Relaxed structures: Fe3Co3Pt2

Biaxial strain was applied to Fe3Co3Pt2 in the (010) plane. Positive strain is tensile. The atoms and the rest of the lattice relaxed, so that the only stress is the imposed one.

Fe3Co3Pt2 (Fmmm), -0.75% biaxial strain in the (010) plane, spin-polarized, relaxed in PBEsol:
{"group": "Fmmm", "cell": {"a": 7.199, "b": 7.236, "c": 7.353}, "sites": [["Co", "4b", 0, 0, 0.5], ["Co", "8d", 0.25, 0, 0.25], ["Fe", "4a", 0, 0, 0], ["Fe", "8c", 0, 0.25, 0.25], ["Pt", "8e", 0.25, 0.25, 0]]}

Fe3Co3Pt2 (Fmmm), -0.75% biaxial strain in the (010) plane, spin-polarized, relaxed in r2SCAN (doubtful: it relaxed to a cell whose proportions differ from the given one's by over 8%):
{"group": "Fmmm", "cell": {"a": 6.84, "b": 7.614, "c": 7.76}, "sites": [["Co", "4b", 0, 0, 0.5], ["Co", "8d", 0.25, 0, 0.25], ["Fe", "4a", 0, 0, 0], ["Fe", "8c", 0, 0.25, 0.25], ["Pt", "8e", 0.25, 0.25, 0]]}

Fe3Co3Pt2 (Fmmm), -1.5% biaxial strain in the (010) plane, spin-polarized, relaxed in PBEsol:
{"group": "Fmmm", "cell": {"a": 7.144, "b": 7.181, "c": 7.418}, "sites": [["Co", "4b", 0, 0, 0.5], ["Co", "8d", 0.25, 0, 0.25], ["Fe", "4a", 0, 0, 0], ["Fe", "8c", 0, 0.25, 0.25], ["Pt", "8e", 0.25, 0.25, 0]]}

Fe3Co3Pt2 (Fmmm), -1.5% biaxial strain in the (010) plane, spin-polarized, relaxed in r2SCAN (doubtful: it relaxed to a cell whose proportions differ from the given one's by over 8%):
{"group": "Fmmm", "cell": {"a": 6.789, "b": 7.556, "c": 7.831}, "sites": [["Co", "4b", 0, 0, 0.5], ["Co", "8d", 0.25, 0, 0.25], ["Fe", "4a", 0, 0, 0], ["Fe", "8c", 0, 0.25, 0.25], ["Pt", "8e", 0.25, 0.25, 0]]}

Fe3Co3Pt2 (Fmmm), -2.25% biaxial strain in the (010) plane, spin-polarized, relaxed in PBEsol:
{"group": "Fmmm", "cell": {"a": 7.09, "b": 7.127, "c": 7.484}, "sites": [["Co", "4b", 0, 0, 0.5], ["Co", "8d", 0.25, 0, 0.25], ["Fe", "4a", 0, 0, 0], ["Fe", "8c", 0, 0.25, 0.25], ["Pt", "8e", 0.25, 0.25, 0]]}

Fe3Co3Pt2 (Fmmm), -2.25% biaxial strain in the (010) plane, spin-polarized, relaxed in r2SCAN (doubtful: it relaxed to a cell whose proportions differ from the given one's by over 8%):
{"group": "Fmmm", "cell": {"a": 6.737, "b": 7.499, "c": 7.896}, "sites": [["Co", "4b", 0, 0, 0.5], ["Co", "8d", 0.25, 0, 0.25], ["Fe", "4a", 0, 0, 0], ["Fe", "8c", 0, 0.25, 0.25], ["Pt", "8e", 0.25, 0.25, 0]]}

Fe3Co3Pt2 (Fmmm), -2.25% biaxial strain in the (010) plane, other dimensions held, spin-polarized, relaxed in PBEsol:
{"group": "Fmmm", "cell": {"a": 7.09, "b": 7.127, "c": 7.29}, "sites": [["Co", "4b", 0, 0, 0.5], ["Co", "8d", 0.25, 0, 0.25], ["Fe", "4a", 0, 0, 0], ["Fe", "8c", 0, 0.25, 0.25], ["Pt", "8e", 0.25, 0.25, 0]]}

Fe3Co3Pt2 (Fmmm), -2.25% biaxial strain in the (010) plane, other dimensions held, spin-polarized, relaxed in r2SCAN (doubtful: it relaxed to a cell whose proportions differ from the given one's by over 8%):
{"group": "Fmmm", "cell": {"a": 6.737, "b": 7.499, "c": 7.692}, "sites": [["Co", "4b", 0, 0, 0.5], ["Co", "8d", 0.25, 0, 0.25], ["Fe", "4a", 0, 0, 0], ["Fe", "8c", 0, 0.25, 0.25], ["Pt", "8e", 0.25, 0.25, 0]]}
